Relaxed structures: CoPd3Si4

Biaxial strain was applied to CoPd3Si4 in the (001) plane. Positive strain is tensile. Indices refer to the conventional cell of the ordered crystal (Pm). The atoms and the rest of the lattice relaxed, so that the only stress is the imposed one.

CoPd3Si4 (Pm), -2.4% biaxial strain in the (001) plane, relaxed in PBEsol:
{"group": "Pm", "cell": {"a": 5.336, "b": 3.261, "c": 6.16, "beta": 90.4}, "sites": [["Co", "1a", 0.0063, 0, 0.8053], ["Pd", "1a", 0.5091, 0, 0.6916], ["Pd", "1b", 0.4985, 0.5, 0.3075], ["Pd", "1b", 0.9952, 0.5, 0.1888], ["Si", "1a", 0.169, 0, 0.4452], ["Si", "1a", 0.6848, 0, 0.0572], ["Si", "1b", 0.2985, 0.5, 0.917], ["Si", "1b", 0.8386, 0.5, 0.5874]]}

CoPd3Si4 (Pm), -1.2% biaxial strain in the (001) plane, relaxed in PBEsol:
{"group": "Pm", "cell": {"a": 5.402, "b": 3.301, "c": 6.079, "beta": 90.36}, "sites": [["Co", "1a", 0.0063, 0, 0.806], ["Pd", "1a", 0.5092, 0, 0.6911], ["Pd", "1b", 0.4984, 0.5, 0.3065], ["Pd", "1b", 0.995, 0.5, 0.1887], ["Si", "1a", 0.1684, 0, 0.4442], ["Si", "1a", 0.6862, 0, 0.0597], ["Si", "1b", 0.298, 0.5, 0.9146], ["Si", "1b", 0.8385, 0.5, 0.5893]]}

CoPd3Si4 (Pm), +1.2% biaxial strain in the (001) plane, relaxed in PBEsol:
{"group": "Pm", "cell": {"a": 5.533, "b": 3.381, "c": 5.93, "beta": 90.34}, "sites": [["Co", "1a", 0.0054, 0, 0.8072], ["Pd", "1a", 0.5086, 0, 0.6904], ["Pd", "1b", 0.4992, 0.5, 0.3045], ["Pd", "1b", 0.9951, 0.5, 0.1883], ["Si", "1a", 0.1674, 0, 0.4417], ["Si", "1a", 0.6896, 0, 0.0649], ["Si", "1b", 0.2964, 0.5, 0.9096], ["Si", "1b", 0.8383, 0.5, 0.5934]]}

CoPd3Si4 (Pm), +2.4% biaxial strain in the (001) plane, relaxed in PBEsol:
{"group": "Pm", "cell": {"a": 5.599, "b": 3.421, "c": 5.862, "beta": 90.33}, "sites": [["Co", "1a", 0.0046, 0, 0.8075], ["Pd", "1a", 0.508, 0, 0.6903], ["Pd", "1b", 0.4999, 0.5, 0.3035], ["Pd", "1b", 0.9955, 0.5, 0.1881], ["Si", "1a", 0.167, 0, 0.4404], ["Si", "1a", 0.6915, 0, 0.0675], ["Si", "1b", 0.2955, 0.5, 0.907], ["Si", "1b", 0.8381, 0.5, 0.5955]]}

CoPd3Si4 (Pm), +2.4% biaxial strain in the (001) plane, other dimensions held, relaxed in PBEsol:
{"group": "Pm", "cell": {"a": 5.599, "b": 3.421, "c": 6.002, "beta": 90.35}, "sites": [["Co", "1a", 0.0036, 0, 0.8056], ["Pd", "1a", 0.5065, 0, 0.6921], ["Pd", "1b", 0.5018, 0.5, 0.3037], ["Pd", "1b", 0.997, 0.5, 0.1892], ["Si", "1a", 0.1685, 0, 0.4419], ["Si", "1a", 0.6918, 0, 0.0652], ["Si", "1b", 0.2942, 0.5, 0.9092], ["Si", "1b", 0.8367, 0.5, 0.5931]]}
